Relaxed structures: Na2MgZrSeS3

The S and Se atoms of Na2MgZrSeS3 were arranged in different patterns on the sites that they share. All patterns used one cell of 16 atoms with 8 of these sites, and the atoms and the lattice relaxed.

Na2MgZrSeS3 (Pm), relaxed in HSE06 (VASP):
{"group": "Pm", "cell": {"a": 6.558, "b": 3.811, "c": 7.023, "beta": 108.13}, "sites": [["Mg", "1b", 0.001, 0.5, 0.4946], ["Na", "1a", 0.0064, 0, 0.0102], ["Na", "1b", 0.4945, 0.5, 0.0005], ["S", "1a", 0.2423, 0, 0.7044], ["S", "1a", 0.7532, 0, 0.2874], ["S", "1b", 0.2675, 0.5, 0.2804], ["Se", "1b", 0.741, 0.5, 0.7285], ["Zr", "1a", 0.4941, 0, 0.494]]}

Na2MgZrSeS3 (Pm), relaxed in r2SCAN (VASP):
{"group": "Pm", "cell": {"a": 6.564, "b": 3.818, "c": 6.982, "beta": 108.26}, "sites": [["Mg", "1b", 0.001, 0.5, 0.4944], ["Na", "1a", 0.0073, 0, 0.0095], ["Na", "1b", 0.4938, 0.5, 0.0011], ["S", "1a", 0.2422, 0, 0.7069], ["S", "1a", 0.7533, 0, 0.2848], ["S", "1b", 0.2658, 0.5, 0.2785], ["Se", "1b", 0.7423, 0.5, 0.7307], ["Zr", "1a", 0.4944, 0, 0.4941]]}

Na2MgZrSeS3 (C2/m), C2/m order with 50% unlike pairs, relaxed in PBEsol (VASP):
{"group": "C2/m", "cell": {"a": 13.111, "b": 7.531, "c": 7.956, "beta": 123.34}, "sites": [["Mg", "4f", 0.25, 0.25, 0.5], ["Na", "2a", 0, 0, 0], ["Na", "2b", 0, 0.5, 0], ["Na", "4e", 0.25, 0.25, 0], ["S", "4i", 0.233, 0, 0.71], ["S", "8j", 0.0075, 0.2511, 0.2846], ["Se", "4i", 0.2425, 0.5, 0.727], ["Zr", "2c", 0, 0, 0.5], ["Zr", "2d", 0, 0.5, 0.5]]}

Na2MgZrSeS3 (C2/m), C2/m order with 50% unlike pairs, relaxed in r2SCAN (VASP):
{"group": "C2/m", "cell": {"a": 13.193, "b": 7.594, "c": 7.963, "beta": 123.51}, "sites": [["Mg", "4f", 0.25, 0.25, 0.5], ["Na", "2a", 0, 0, 0], ["Na", "2b", 0, 0.5, 0], ["Na", "4e", 0.25, 0.25, 0], ["S", "4i", 0.2333, 0, 0.7107], ["S", "8j", 0.0073, 0.2512, 0.2831], ["Se", "4i", 0.2425, 0.5, 0.7272], ["Zr", "2c", 0, 0, 0.5], ["Zr", "2d", 0, 0.5, 0.5]]}

Na2MgZrSeS3 (C2/m), C2/m order with 44% unlike pairs, relaxed in HSE06 (VASP):
{"group": "C2/m", "cell": {"a": 13.116, "b": 7.626, "c": 7.978, "beta": 123.28}, "sites": [["Mg", "4i", 0.2482, 0, 0.0003], ["Na", "4h", 0, 0.2398, 0.5], ["Na", "4i", 0.2461, 0, 0.4938], ["S", "4i", 0.0079, 0, 0.7834], ["S", "8j", 0.232, 0.2512, 0.2086], ["Se", "4i", 0.0048, 0.5, 0.7684], ["Zr", "4g", 0, 0.2452, 0]]}

Na2MgZrSeS3 (C2/m), C2/m order with 44% unlike pairs, relaxed in PBEsol (VASP):
{"group": "C2/m", "cell": {"a": 13.049, "b": 7.578, "c": 7.927, "beta": 123.25}, "sites": [["Mg", "4i", 0.2479, 0, 0], ["Na", "4h", 0, 0.2387, 0.5], ["Na", "4i", 0.2457, 0, 0.4935], ["S", "4i", 0.0077, 0, 0.7825], ["S", "8j", 0.233, 0.2515, 0.2103], ["Se", "4i", 0.0045, 0.5, 0.767], ["Zr", "4g", 0, 0.2454, 0]]}

Na2MgZrSeS3 (C2/m), C2/m order with 44% unlike pairs, relaxed in r2SCAN (VASP):
{"group": "C2/m", "cell": {"a": 13.131, "b": 7.64, "c": 7.94, "beta": 123.46}, "sites": [["Mg", "4i", 0.248, 0, 0], ["Na", "4h", 0, 0.2386, 0.5], ["Na", "4i", 0.2459, 0, 0.4931], ["S", "4i", 0.0077, 0, 0.7814], ["S", "8j", 0.2333, 0.2512, 0.2111], ["Se", "4i", 0.0044, 0.5, 0.7661], ["Zr", "4g", 0, 0.2457, 0]]}

Na2MgZrSeS3 (P1), relaxed in PBEsol (VASP):
16
Lattice="-6.5395 3.7756 0.0148 -6.5388 -3.7743 0.0142 4.3787 0.0001 6.6263" pbc="T T T"
Na -6.487 -3.738 0.014
Na -9.771 -1.858 0.044
Na -6.535 -0.04 0.068
Na -9.799 1.859 0.085
Se -2.152 0.007 1.916
Se -5.407 1.889 1.874
S -5.362 -1.886 1.992
S -8.735 -0.003 2.04
Zr -4.31 -3.756 3.43
Mg -7.572 -1.863 3.448
Mg -1.061 -1.911 3.438
Zr -4.333 -0.016 3.437
S -6.461 0.006 4.835
S 0.085 -0.005 4.81
S -3.29 1.88 4.843
S -3.27 -1.878 4.86

Na2MgZrSeS3 (P1), relaxed in r2SCAN (VASP):
16
Lattice="-6.5802 3.807 0.0159 -6.579 -3.8048 0.0146 4.405 0.0004 6.6198" pbc="T T T"
Na -6.525 -3.758 0.022
Na -9.836 -1.875 0.047
Na -6.577 -0.038 0.064
Na -9.845 1.873 0.093
Se -2.167 0.008 1.913
Se -5.446 1.903 1.865
S -5.4 -1.899 1.98
S -8.789 -0.003 2.034
Mg -7.62 -1.877 3.443
Mg -1.07 -1.928 3.431
Zr -4.362 -0.016 3.431
Zr 2.239 0.015 3.412
S -6.503 0.006 4.836
S 0.086 -0.005 4.81
S -3.305 1.897 4.847
S -3.288 -1.894 4.863
